Crystal record: Fe5Pt3Pd2 (P4/mmm)

The starting structure is that of FePt (P4/mmm), with 2/5 of the Pt replaced by Pd in one ordered arrangement.

Structure relaxed by PBEsol in our DFT code. Also run on that structure: the hybrid HSE06 (our DFT code). Relaxed separately: the machine-learned potential MACE-MPA-0.

Computing times, on virtual CPUs of a shared AMD EPYC server
Method | k-points | One run
PBEsol (our DFT code) | 13×13×2 | 1.9 min on 1 CPU
r2SCAN (our DFT code) | 13×13×2 | 92 s on 1 CPU
MGGAC (VASP) | 13×13×2 | not given
HSE06 (our DFT code) | 12×12×2 | 50 s on 16 CPUs
MACE-MPA-0 | n/a | under 1 s on 1 CPU
One run is the wall time to compute the 10-atom cell from scratch, at fixed geometry with those k-points, plus any analysis of its bands, orbitals and charges, which differs between methods.

HSE06 tends to make a metal's bands too wide and its moments too large, so a GGA is often nearer to measurement. The density of states is a broadened average over interpolated bands, and can be 20% or more from the value at the Fermi level itself. Bulk Fe5Pt3Pd2 was computed with parallel spins. At its relaxed geometry under PBEsol, the lower of two antiparallel starts ends within 15 meV per magnetic atom, so the true order is left open.

The crystal is tetragonal (P4/mmm). Its primitive cell in POSCAR format:
Fe5Pt3Pd2
1.0
2.6802 0 0
0 2.6802 0
0 0 18.5583
Fe Pd Pt
5 2 3
Direct
0 0 0.7004
0 0 0.9
0 0 0.1
0 0 0.2996
0 0 0.5
0.5 0.5 0.8002
0.5 0.5 0.1998
0.5 0.5 0
0.5 0.5 0.3995
0.5 0.5 0.6005

Formation energy (eV/atom): PBEsol gives −0.135, MACE-MPA-0 gives −0.160
Spin moment per atom (μB): PBEsol gives 1.61, HSE06 gives 1.81
Volume per atom (Å³): PBEsol gives 13.33, MACE-MPA-0 gives 14.07
Bulk modulus (GPa): PBEsol gives 219, MACE-MPA-0 gives 185
Density of states at E_F (states/eV per atom): PBEsol gives 0.63, HSE06 gives 0.41
Shear modulus (GPa): PBEsol gives 104, MACE-MPA-0 gives 80

It has no band gap in PBEsol, and the states at the Fermi level are mainly Fe d. It has none in HSE06 either. Local-orbital PBEsol in the program CP2K has no result, as it didn't converge within the allowed steps.

At 0 K, PBEsol finds no imaginary vibration at the zone centre.